Relaxed structures: Mn2Co2N

Biaxial strain was applied to Mn2Co2N in the (110) plane. Positive strain is tensile. The atoms and the rest of the lattice relaxed, so that the only stress is the imposed one.

Mn2Co2N (P4/mmm), -2% biaxial strain in the (110) plane, spin-polarized, relaxed in PBEsol (GPAW):
{"group": "Cmmm", "cell": {"a": 5.148, "b": 5.346, "c": 3.585}, "sites": [["Co", "2a", 0, 0, 0], ["Co", "2b", 0, 0.5, 0], ["Mn", "4f", 0.25, 0.25, 0.5], ["N", "2c", 0, 0.5, 0.5]]}

Mn2Co2N (P4/mmm), -1% biaxial strain in the (110) plane, spin-polarized, relaxed in PBEsol (GPAW):
{"group": "Cmmm", "cell": {"a": 5.201, "b": 5.293, "c": 3.621}, "sites": [["Co", "2a", 0, 0, 0], ["Co", "2b", 0, 0.5, 0], ["Mn", "4f", 0.25, 0.25, 0.5], ["N", "2c", 0, 0.5, 0.5]]}

Mn2Co2N (P4/mmm), +1% biaxial strain in the (110) plane, spin-polarized, relaxed in PBEsol (GPAW):
{"group": "Cmmm", "cell": {"a": 5.224, "b": 5.306, "c": 3.695}, "sites": [["Co", "2a", 0, 0, 0], ["Co", "2b", 0, 0.5, 0], ["Mn", "4f", 0.25, 0.25, 0.5], ["N", "2c", 0, 0.5, 0.5]]}

Mn2Co2N (P4/mmm), +2% biaxial strain in the (110) plane, spin-polarized, relaxed in PBEsol (GPAW) (doubtful):
{"group": "Cmmm", "cell": {"a": 5.192, "b": 5.358, "c": 3.731}, "sites": [["Co", "2a", 0, 0, 0], ["Co", "2b", 0, 0.5, 0], ["Mn", "4f", 0.25, 0.25, 0.5], ["N", "2c", 0, 0.5, 0.5]]}

Mn2Co2N (P4/mmm), +2% biaxial strain in the (110) plane, other dimensions held, spin-polarized, relaxed in PBEsol (GPAW):
{"group": "Cmmm", "cell": {"a": 5.253, "b": 5.358, "c": 3.731}, "sites": [["Co", "2a", 0, 0, 0], ["Co", "2b", 0, 0.5, 0], ["Mn", "4f", 0.25, 0.25, 0.5], ["N", "2c", 0, 0.5, 0.5]]}
